Hexagonal Er5NiPb3 from first principles

The starting structure is Materials Project mp-570864.

VASP relaxed the atoms and the lattice in PBE, with PBE PAW potentials (Ni_pv, Er_3, Pb_d), a 520 eV cutoff, Gaussian smearing of 0.1 eV and 4×4×4 k-points along the computed cell's own vectors. The spins are collinear and spin–orbit coupling is left out, so no moment has an orbital part. An atom's moment is the part within a sphere round it, so the atoms' moments needn't add up to the cell's.

Computing times, on virtual CPUs of a shared server
Method | k-points | Work | Runs | Total CPU time
PBE (VASP) | 4×4×4 | 1 cell of 18 atoms, relaxed | 3 | 3.7 h
A total includes any relaxation, mostly from another method's geometry, and further runs for band edges, spin states, other properties or references, whose cells and meshes can differ.

The 4f electrons of Er are frozen in the core, as in Er³⁺, so no computed moment includes theirs. By Hund's rules the free ion has 9 μB, from spin and orbit together, and a crystal's field can lower that. The PBE formation energy is against the pure elements, each relaxed by the same method, and has no fitted corrections. In a test on known compounds, such values lay typically 0.05 eV per atom from measured enthalpies, and over 0.18 in one case of ten. It doesn't show whether the crystal is stable against other compounds.

The crystal is hexagonal (P63/mcm). Its 18-atom cell in JSON:
{"lattice_angstrom": [[9.105, 0.0, 0.0], [-4.5525, 7.8851, 0.0], [0.0, 0.0, 6.6155]], "species": ["Ni", "Ni", "Er", "Er", "Er", "Er", "Er", "Er", "Er", "Er", "Er", "Er", "Pb", "Pb", "Pb", "Pb", "Pb", "Pb"], "fractional": [[0.0, 0.0, 0.0], [0.0, 0.0, 0.5], [0.0, 0.7621, 0.75], [0.2379, 0.0, 0.25], [0.7621, 0.0, 0.75], [0.3333, 0.6667, 0.5], [0.0, 0.2379, 0.25], [0.6667, 0.3333, 0.5], [0.7621, 0.7621, 0.25], [0.2379, 0.2379, 0.75], [0.3333, 0.6667, 0.0], [0.6667, 0.3333, 0.0], [0.3994, 0.3994, 0.25], [0.0, 0.3994, 0.75], [0.0, 0.6006, 0.25], [0.6006, 0.0, 0.25], [0.3994, 0.0, 0.75], [0.6006, 0.6006, 0.75]]}

Spin moments in μB, without the 4f electrons of Er, in the same order of atoms:
PBE: 0.00 0.00 0.00 0.00 0.00 0.00 0.00 0.00 0.00 0.00 0.00 0.00 0.00 0.00 0.00 0.00 0.00 0.00

Property | Method and value
Net spin moment of the 18-atom cell, without the 4f electrons of Er | PBE gives 0.00 μB
Formation energy | PBE gives −0.515 eV/atom
Volume | PBE gives 26.39 Å³ per atom

In PBE the state given has no atom with a moment of 0.1 μB or more, and no gap or one of under 0.1 eV. Its spins started with sizes of 1.5 μB on Ni. The crystal was first relaxed from a start with parallel spins, and one other pattern of signs was then tried at that geometry. That ended with much the same moments as the first. An order that wasn't tried may lie lower. The relaxation kept the symmetry of the atoms and their starting spins. Any distortions of under 0.02 Å were then averaged out.